Relaxed structures: Zr2TaC3

Films of Zr2TaC3 with (10-10) faces were cut to different thicknesses. Each has the bulk's composition, and bare surfaces. Indices refer to the conventional cell of the ordered crystal (P-3m1). On the cubic axes of the simpler crystal in which Zr and Ta aren't told apart, (10-10) is of the type {211}. The in-plane lattice was held at the bulk's, and all atoms relaxed.

Zr2TaC3 (P-3m1), relaxed in r2SCAN (VASP):
{"group": "P-3m1", "cell": {"a": 3.265, "c": 8.032}, "sites": [["C", "1a", 0, 0, 0], ["C", "2d", "1/3", "2/3", 0.3451], ["Ta", "1b", 0, 0, 0.5], ["Zr", "2d", "1/3", "2/3", 0.8305]]}

The (10-10) surface of Zr2TaC3 (P-3m1), 5.6 Å film, relaxed in r2SCAN (VASP):
12
Lattice="3.2649 0 0 0 8.0313 0 0 0 17.6778" pbc="T T F"
C 0 2.965 6.686
Zr 0 6.597 6.701
C 1.632 7.811 7.38
Ta 1.632 3.905 7.479
Zr 0 1.376 8.177
C 0 5.352 8.486
C 1.632 2.679 9.192
Zr 1.632 6.655 9.501
Ta 0 4.126 10.199
C 0 0.22 10.298
Zr 1.632 1.434 10.977
C 1.632 5.066 10.992

The (10-10) surface of Zr2TaC3 (P-3m1), 5.6 Å film, relaxed in PBEsol (Quantum ESPRESSO):
12
Lattice="3.2382 0 0 0 7.9627 0 0 0 17.6778" pbc="T T F"
C 0 2.934 6.692
Zr 0 6.548 6.707
C 1.619 7.757 7.395
Ta 1.619 3.886 7.497
Zr 0 1.362 8.199
C 0 5.302 8.476
C 1.619 2.661 9.202
Zr 1.619 6.601 9.479
Ta 0 4.076 10.18
C 0 0.206 10.283
Zr 1.619 1.414 10.971
C 1.619 5.029 10.986

The (10-10) surface of Zr2TaC3 (P-3m1), 8.4 Å film, relaxed in r2SCAN (VASP):
18
Lattice="3.2649 0 0 0 8.0313 0 0 0 20.4845" pbc="T T F"
Zr 0 6.581 6.64
C 0 2.916 6.709
C 1.632 7.83 7.334
Ta 1.632 3.894 7.498
Zr 0 1.342 8.206
C 0 5.316 8.416
C 1.632 2.748 9.262
Zr 1.632 6.656 9.38
C 0 0 10.242
Ta 0 4.016 10.242
Zr 1.632 1.375 11.104
C 1.632 5.283 11.223
C 0 2.715 12.069
Zr 0 6.689 12.279
Ta 1.632 4.137 12.986
C 1.632 0.201 13.15
Zr 0 1.45 13.844
C 0 5.115 13.776

The (10-10) surface of Zr2TaC3 (P-3m1), 8.4 Å film, relaxed in PBEsol (Quantum ESPRESSO):
18
Lattice="3.2382 0 0 0 7.9627 0 0 0 20.4845" pbc="T T F"
C 0 2.889 6.721
Zr 0 6.542 6.657
C 1.619 7.781 7.353
Ta 1.619 3.876 7.53
Zr 0 1.332 8.244
C 0 5.271 8.416
C 1.619 2.721 9.272
Zr 1.619 6.598 9.379
C 0 0 10.242
Ta 0 3.981 10.242
Zr 1.619 1.364 11.106
C 1.619 5.242 11.212
C 0 2.692 12.068
Zr 0 6.631 12.24
Ta 1.619 4.087 12.955
C 1.619 0.181 13.131
Zr 0 1.421 13.827
C 0 5.074 13.764

The (10-10) surface of Zr2TaC3 (P-3m1), 11.2 Å film, relaxed in r2SCAN (VASP):
24
Lattice="3.2649 0 0 0 8.0313 0 0 0 23.2911" pbc="T T F"
Zr 0 6.569 6.618
C 0 2.912 6.702
C 1.632 7.821 7.317
Ta 1.632 3.888 7.488
Zr 0 1.337 8.201
C 0 5.308 8.413
C 1.632 2.74 9.261
Zr 1.632 6.641 9.342
C 0 0.01 10.231
Ta 0 4.018 10.25
Zr 1.632 1.353 11.116
C 1.632 5.259 11.186
C 0 2.772 12.105
Zr 0 6.679 12.175
Ta 1.632 4.013 13.041
C 1.632 8.022 13.06
Zr 0 1.39 13.95
C 0 5.291 14.03
C 1.632 2.724 14.878
Zr 1.632 6.695 15.091
Ta 0 4.143 15.803
C 0 0.211 15.974
C 1.632 5.119 16.589
Zr 1.632 1.462 16.673

The (10-10) surface of Zr2TaC3 (P-3m1), 11.2 Å film, relaxed in PBEsol (Quantum ESPRESSO):
24
Lattice="3.2382 0 0 0 7.9627 0 0 0 23.2911" pbc="T T F"
Zr 0 6.534 6.65
C 0 2.878 6.729
C 1.619 7.771 7.352
Ta 1.619 3.864 7.537
Zr 0 1.322 8.257
C 0 5.261 8.416
C 1.619 2.714 9.284
Zr 1.619 6.584 9.359
C 0 0.007 10.237
Ta 0 3.974 10.269
Zr 1.619 1.343 11.134
C 1.619 5.223 11.189
C 0 2.739 12.103
Zr 0 6.619 12.157
Ta 1.619 3.989 13.022
C 1.619 7.956 13.054
Zr 0 1.379 13.933
C 0 5.249 14.008
C 1.619 2.702 14.875
Zr 1.619 6.641 15.035
Ta 0 4.099 15.754
C 0 0.192 15.939
Zr 1.619 1.428 16.641
C 1.619 5.085 16.562
